Crystal record: Ca2Fe2Ge (C2)

The starting structure is that of Ca2Pd2Ge (Fdd2), with Pd replaced by Fe.

VASP relaxed the atoms and the lattice in PBE, with PBE PAW potentials (Ca_pv, Fe_pv, Ge_d), a 520 eV cutoff, Gaussian smearing of 0.1 eV and 6×6×2 k-points along the computed cell's own vectors. The spins are collinear and spin–orbit coupling is left out, so no moment has an orbital part. An atom's moment is the part within a sphere round it, so the atoms' moments needn't add up to the cell's. In a test, such moments on V to Ni lay typically 0.2 to 0.4 μB from measured ordered moments. In a test, a search of spin orders like the one below ended with antiparallel spins for three in four known antiferromagnets, and with parallel ones for seven in eight ferromagnets.

Computing times, on virtual CPUs of a shared Intel Xeon server
Method | k-points | Work | Runs | Total CPU time
PBE (VASP) | 6×6×2 | 1 cell of 20 atoms, relaxed | 14 | 18 h
A total includes any relaxation, mostly from another method's geometry, and further runs for band edges, spin states, other properties or references, whose cells and meshes can differ.

The PBE formation energy is against the pure elements, each relaxed by the same method, and has no fitted corrections. In a test on known compounds, such values lay typically 0.05 eV per atom from measured enthalpies, and over 0.18 in one case of ten.

The crystal is monoclinic (C2). Its 20-atom cell in POSCAR format:
Ca2Fe2Ge
1.0
4.6454 -0.0111 2.8659
4.6454 -0.0111 -2.8659
-0.0378 15.4875 0
Ca Fe Ge
8 8 4
Direct
0.0268 0.314 0.9509
0.186 0.4732 0.5491
0.6755 0.4969 0.6975
0.0031 0.8245 0.8025
0.5268 0.814 0.4509
0.686 0.9732 0.0491
0.1755 0.9969 0.1975
0.5031 0.3245 0.3025
0.5009 0.7894 0.873
0.7106 0.9991 0.627
0.1485 0.9968 0.6323
0.5032 0.3515 0.8677
0.0009 0.2894 0.373
0.2106 0.4991 0.127
0.6485 0.4968 0.1323
0.0032 0.8515 0.3677
0.3731 0.1269 0.75
0.3706 0.6294 0
0.8731 0.6269 0.25
0.8706 0.1294 0.5

Spin moments in μB, in the same order of atoms:
PBE: −0.06 −0.06 −0.12 −0.12 0.06 0.06 0.12 0.12 2.00 2.00 2.04 2.04 −2.00 −2.00 −2.04 −2.04 −0.09 0.00 0.09 0.00

Net spin moment of the 20-atom cell: PBE gives 0.00 μB
Formation energy: PBE gives 0.023 eV/atom
Volume: PBE gives 20.62 Å³ per atom

In PBE the state given has antiparallel spins that cancel, and no gap or one of under 0.1 eV. Its spins started with sizes of 3 μB on Fe. The cell was doubled to hold this order. The crystal was first relaxed from a start with parallel spins, and two other patterns of signs were then tried at that geometry. The lower lay 2 meV per atom of Fe below the first state, so it was relaxed in its turn and is the one given. The first had parallel spins, with a net moment of 14.57 μB for this cell. So small a difference leaves the true order open. The relaxation kept the symmetry of the atoms and their starting spins. Any distortions of under 0.02 Å were then averaged out. The crystal started in the space group Fdd2 and ended in C2. That change may belong to this one state at 0 K, and need not be seen in a sample.

As the formation energy is positive, the crystal is unstable against its elements in this method.